Crystal record: ZrGe2WO8 (Cmm2)

ZrGe2WO8 was modelled from SnGe2SiO8 (Cmm2; itself made from GeO2 by substitution) by replacing Si by W, then replacing Sn by Zr.

PBEsol: plane-wave DFT (VASP), gave the structure
MACE-MPA-0: machine-learned potential, relaxed for itself

Computing times, on virtual CPUs of a shared server
Method | k-points | One run
PBEsol (VASP) | 7×7×5 | 6 min on 1 CPU
MACE-MPA-0 | n/a | under 1 s on 1 CPU
One run is the wall time to compute the 12-atom cell from scratch, at fixed geometry with those k-points, plus any analysis of its bands, orbitals and charges, which differs between methods.

The density of states is a broadened average over interpolated bands, and can be 20% or more from the value at the Fermi level itself.

Property | Method and value
Formation energy (eV/atom) | PBEsol gives −2.159
Volume per atom (Å³) | PBEsol gives 10.84, MACE-MPA-0 gives 11.23
Bulk modulus (GPa) | MACE-MPA-0 gives 180
Density of states within 0.4 eV of E_F (states/eV per atom) | PBEsol gives 0.24

It has no band gap in PBEsol.

At 0 K, MACE-MPA-0 finds no imaginary vibration in a supercell of 48 atoms.

Orthorhombic, Cmm2 (No. 35), with a = 6.446 Å, b = 6.475 Å, c = 6.233 Å
O 4d (0.302, 0, 0.014), 4e (0, 0.196, 0.248), 4d (0.300, 0, 0.479), 4e (0, 0.182, 0.759)
W 2a (0, 0, 0.499)
Ge 2b (0, 1/2, 0.238), 2a (0, 0, 0.012)
Zr 2b (0, 1/2, 0.751)